BaMnCoP2 (I-4m2)

BaMnCoP2 was built from BaMnFeP2 (I-4m2) by replacing Fe by Co.

How was it computed?
We optimised the atoms and lattice with plane-wave PBEsol in VASP, keeping the symmetry. For comparison we relaxed it with the machine-learned potential SevenNet-l3i5.

Computing times, on virtual CPUs of a shared AMD EPYC server
Method | k-points | One run
PBEsol (VASP) | 10×10×10 | not given
r2SCAN (GPAW) | 10×10×10 | 5.6 min on 8 CPUs
TM (VASP) | 10×10×10 | not given
SevenNet-l3i5 | n/a | under 1 s on 1 CPU
PBEsol+DMFT (w2dynamics) | 12×12×12 | not given
One run is the wall time to compute the 5-atom cell from scratch, at fixed geometry with those k-points, plus any analysis of its bands, orbitals and charges, which differs between methods. DMFT's k-points and times are for primitive cells, which can have fewer atoms, and one run covers its bands and all the iterations of its loop.

The properties listed below are for a state with no moment on Co or Mn. The formation energy's elemental references include antiferromagnetic fcc Mn and orthorhombic P. The density of states is a broadened average over interpolated bands, and can be 20% or more from the value at the Fermi level itself.

Where are the atoms?
The crystal is tetragonal (I-4m2). Its primitive cell in JSON:
{"lattice_angstrom": [[-3.7809, 0.0, 0.0], [0.0, 3.7809, 0.0], [1.8905, -1.8905, -6.0705]], "species": ["P", "P", "Mn", "Co", "Ba"], "fractional": [[0.6586, 0.6586, 0.3171], [0.3414, 0.3414, 0.6829], [0.25, 0.75, 0.5], [0.75, 0.25, 0.5], [0.0, 0.0, 0.0]]}

What does the calculation predict?
Property | PBEsol | SevenNet-l3i5
Formation energy (eV/atom) | −0.926 | −0.826
Volume per atom (Å³) | 17.36 | 18.42
Bulk modulus (GPa) | n/a | 87
Density of states at E_F (states/eV per atom) | 0.54 | n/a

It has no band gap in PBEsol, and the states at the Fermi level are mainly Mn d and Co d. Dynamical mean-field theory (PBEsol+DMFT in w2dynamics; U = 7.3 eV and J = 0.88 eV on Co d; U = 6 eV and J = 0.76 eV on Mn d; a static U of 2 eV on P p) describes the paramagnet at 600 K. Such results depend on U and J, and some true Mott insulators stay metals. The paramagnet is a Fermi liquid. It has a mass enhancement of 1.4 and no large unscreened d moment.

What is known of its stability?
At 0 K, SevenNet-l3i5 finds no imaginary vibration in a supercell of 40 atoms.